Crystal record: Rh2NiCu (Cm)

Rh2NiCu was modelled from Co2NiCu (Cm; itself made from Co by substitution) by replacing Co by Rh.

Method
We optimised the atoms and lattice with plane-wave LDA in VASP, keeping the symmetry. We then ran r2SCAN (GPAW) on the result. For comparison we relaxed it with the machine-learned potential PET-OMat-S.

Computing times, on virtual CPUs of a shared server
Method | k-points | One run
LDA (VASP) | 16×10×16 | not given
r2SCAN (GPAW) | 16×10×16 | 44 min on 8 CPUs
PET-OMat-S | n/a | under 1 s on 1 CPU
One run is the wall time to compute the 4-atom cell from scratch, at fixed geometry with those k-points, plus any analysis of its bands, orbitals and charges, which differs between methods.

The density of states is a broadened average over interpolated bands, and can be 20% or more from the value at the Fermi level itself. The properties listed below are for a state with no moment on Ni. The Fermi velocity is from interpolated bands, which at times puts it 10 to 20% too low.

Structure
data_Rh2NiCu
_symmetry_space_group_name_H-M 'Cm'
_symmetry_Int_Tables_number 8
_cell_length_a 9.395
_cell_length_b 2.626
_cell_length_c 4.379
_cell_angle_alpha 90
_cell_angle_beta 117.08
_cell_angle_gamma 90
loop_
_atom_site_label
_atom_site_fract_x
_atom_site_fract_y
_atom_site_fract_z
Rh1 0.1207 0 0.4452
Rh2 0.875 0 0.5538
Ni1 0.3742 0 0.0435
Cu1 0.6301 0 0.9575

Stability
At 0 K, PET-OMat-S finds no imaginary vibration in a supercell of 64 atoms. In LDA it is unstable against its elements.

Properties
Property | LDA | PET-OMat-S | r2SCAN
Formation energy (eV/atom) | 0.082 | 0.075 | n/a
Volume per atom (Å³) | 12.03 | 12.84 | n/a
Bulk modulus (GPa) | n/a | 192 | n/a
Density of states at E_F (states/eV per atom) | 1.46 | n/a | 1.33
Mean Fermi velocity (10⁵ m/s) | 2.1 | n/a | 2.2

It has no band gap in LDA, and the states at the Fermi level are mainly Rh d and Ni d.